Crystal record: Tm12Fe2Pb3 (I4/mmm)

The starting structure is Materials Project mp-1208135.

Method
VASP relaxed the atoms and the lattice in PBE, with PBE PAW potentials (Fe_pv, Tm_3, Pb_d), a 520 eV cutoff, Gaussian smearing of 0.1 eV and 4×4×4 k-points along the computed cell's own vectors. The spins are collinear and spin–orbit coupling is left out, so no moment has an orbital part. An atom's moment is the part within a sphere round it, so the atoms' moments needn't add up to the cell's. In a test, such moments on V to Ni lay typically 0.2 to 0.4 μB from measured ordered moments. In a test, a search of spin orders like the one below ended with antiparallel spins for three in four known antiferromagnets, and with parallel ones for seven in eight ferromagnets.

Computing times, on virtual CPUs of a shared Intel Xeon server
Method | k-points | Work | Runs | Total CPU time
PBE (VASP) | 4×4×4 | 1 cell of 17 atoms, relaxed | 3 | 2.5 h
A total includes any relaxation, mostly from another method's geometry, and further runs for band edges, spin states, other properties or references, whose cells and meshes can differ.

The 4f electrons of Tm are frozen in the core, as in Tm³⁺, so no computed moment includes theirs. By Hund's rules the free ion has 7 μB, from spin and orbit together, and a crystal's field can lower that. The PBE formation energy is against the pure elements, each relaxed by the same method, and has no fitted corrections. In a test on known compounds, such values lay typically 0.05 eV per atom from measured enthalpies, and over 0.18 in one case of ten. It doesn't show whether the crystal is stable against other compounds.

Structure
The crystal is tetragonal (I4/mmm). Its 17-atom cell in POSCAR format:
Tm12Fe2Pb3
1.0
-4.7772 4.7772 4.9848
4.7772 -4.7772 4.9848
4.7772 4.7772 -4.9848
Fe Tm Pb
2 12 3
Direct
0.3886 0.3886 0
0.6114 0.6114 0
0.4607 0.2153 0.2454
0.5393 0.7847 0.7546
0.9699 0.2153 0.7546
0.2153 0.9699 0.7546
0.0301 0.7847 0.2454
0.7847 0.0301 0.2454
0.2153 0.4607 0.2454
0.7847 0.5393 0.7546
0.3052 0.3052 0.6104
0.6948 0.6948 0.3896
0.3052 0.6948 0
0.6948 0.3052 0
0.5 0 0.5
0 0.5 0.5
0 0 0

Spin moments in μB, without the 4f electrons of Tm, in the same order of atoms:
PBE: 1.16 1.16 −0.02 −0.02 −0.02 −0.02 −0.02 −0.02 −0.02 −0.02 −0.07 −0.07 −0.07 −0.07 −0.01 −0.01 0.01

Results
Net spin moment of the 17-atom cell, without the 4f electrons of Tm: PBE gives 1.89 μB
Formation energy: PBE gives −0.229 eV/atom
Volume: PBE gives 26.77 Å³ per atom

In PBE the state given has parallel spins, and no gap or one of under 0.1 eV. Its spins started with sizes of 3 μB on Fe. The crystal was first relaxed from a start with parallel spins, and one other pattern of signs was then tried at that geometry. The first state is the one given. The other had no atom with a moment of 0.1 μB or more, with a net moment of 0.00 μB for this cell, and lay 20 meV per atom of Fe above it. An order that wasn't tried may lie lower. The relaxation kept the symmetry of the atoms and their starting spins. Any distortions of under 0.02 Å were then averaged out.